Crystal record: AgAlTe2 (P3m1)

The starting structure is that of CdSe (P6_3mc), with Cd replaced by equal parts of Ag and Al and Se replaced by Te in one ordered arrangement.

How was it computed?
Structure relaxed by PBEsol in the program GPAW. Relaxed separately: the machine-learned potential PET-MAD-S 1.6.

Computing times, on virtual CPUs of a shared server
Method | k-points | One run
PBEsol (GPAW) | 9×9×5 | 64 s on 2 CPUs
PET-MAD-S 1.6 | n/a | under 1 s on 1 CPU
One run is the wall time to compute the 4-atom cell from scratch, at fixed geometry with those k-points, plus any analysis of its bands, orbitals and charges, which differs between methods.

The density of states is a broadened average over interpolated bands, and can be 20% or more from the value at the Fermi level itself. The Fermi velocity is from interpolated bands, which at times puts it 10 to 20% too low.

Where are the atoms?
The crystal is trigonal (P3m1). Its primitive cell in POSCAR format:
AgAlTe2
1.0
4.4001 0 0
-2.2001 3.8106 0
0 0 7.2362
Al Ag Te
1 1 2
Direct
0 0 0.5223
0.6667 0.3333 0.9876
0 0 0.8717
0.6667 0.3333 0.3702

What does the calculation predict?
Property | PBEsol | PET-MAD-S 1.6
Formation energy (eV/atom) | −0.177 | −0.326
Volume per atom (Å³) | 30.33 | 31.27
Bulk modulus (GPa) | n/a | 43
Density of states at E_F (states/eV per atom) | 0.19 | n/a
Highest phonon at Γ (cm⁻¹) | 346 | 360
Mean Fermi velocity (10⁵ m/s) | 2.9 | n/a

It has no band gap in PBEsol, and the states at the Fermi level are mainly Te p and Ag d.

What has been measured?
A sample of this composition has been made, with a cell that fits I-42d (quoted by Yuan et al., 2023).

What is known of its stability?
At 0 K, PBEsol finds no imaginary vibration at the zone centre.